Relaxed structures: TiNb3Al2C2

One point defect at a time was put into TiNb3Al2C2: C vacancy (next to 3 Nb and 3 Ti); Nb vacancy (site 2 of 3). The perfect cell has 32 atoms. Its lattice was held, and the atoms relaxed.

TiNb3Al2C2 (P3m1), relaxed in PBE (VASP):
{"group": "P3m1", "cell": {"a": 3.095, "c": 13.938}, "sites": [["Al", "1b", "1/3", "2/3", 0.2493], ["Al", "1c", "2/3", "1/3", 0.7522], ["C", "1a", 0, 0, 0.5007], ["C", "1a", 0, 0, 0.9956], ["Nb", "1b", "1/3", "2/3", 0.5902], ["Nb", "1c", "2/3", "1/3", 0.087], ["Nb", "1c", "2/3", "1/3", 0.4109], ["Ti", "1b", "1/3", "2/3", 0.9142]]}

A neutral C vacancy (next to 3 Nb and 3 Ti) in TiNb3Al2C2 (P3m1), 32-atom cell, relaxed in PBE (VASP):
{"group": "P3m1", "cell": {"a": 6.189, "c": 13.938}, "sites": [["Al", "1b", "1/3", "2/3", 0.2482], ["Al", "1c", "2/3", "1/3", 0.7512], ["Al", "3d", 0.1678, 0.3355, 0.7507], ["Al", "3d", 0.3322, 0.1661, 0.2473], ["C", "1a", 0, 0, 0.4993], ["C", "3d", 0.5001, 0.0001, 0.4991], ["C", "3d", 0.5006, 0.0011, 0.0042], ["Nb", "1b", "1/3", "2/3", 0.5884], ["Nb", "1b", "1/3", "2/3", 0.9149], ["Nb", "1c", "2/3", "1/3", 0.41], ["Nb", "3d", 0.1666, 0.3333, 0.4094], ["Nb", "3d", 0.3336, 0.1668, 0.5892], ["Nb", "3d", 0.3378, 0.1689, 0.9118], ["Ti", "1c", "2/3", "1/3", 0.0855], ["Ti", "3d", 0.1713, 0.3426, 0.0876]]}

A neutral Nb vacancy (site 2 of 3) in TiNb3Al2C2 (P3m1), 32-atom cell, relaxed in PBE (VASP):
{"group": "P3m1", "cell": {"a": 6.189, "c": 13.938}, "sites": [["Al", "1a", 0, 0, 0.2459], ["Al", "1b", "1/3", "2/3", 0.7535], ["Al", "3d", 0.3214, 0.1607, 0.7541], ["Al", "3d", 0.5028, 0.0055, 0.2468], ["C", "1c", "2/3", "1/3", 0.0016], ["C", "1c", "2/3", "1/3", 0.4996], ["C", "3d", 0.167, 0.3341, 0.4998], ["C", "3d", 0.1722, 0.3444, 0.0043], ["Nb", "1a", 0, 0, 0.5889], ["Nb", "1b", "1/3", "2/3", 0.4091], ["Nb", "3d", 0.0044, 0.5022, 0.9159], ["Nb", "3d", 0.3332, 0.1666, 0.4103], ["Nb", "3d", 0.5002, 0.0004, 0.5894], ["Ti", "1b", "1/3", "2/3", 0.089], ["Ti", "3d", 0.3266, 0.1633, 0.0793]]}
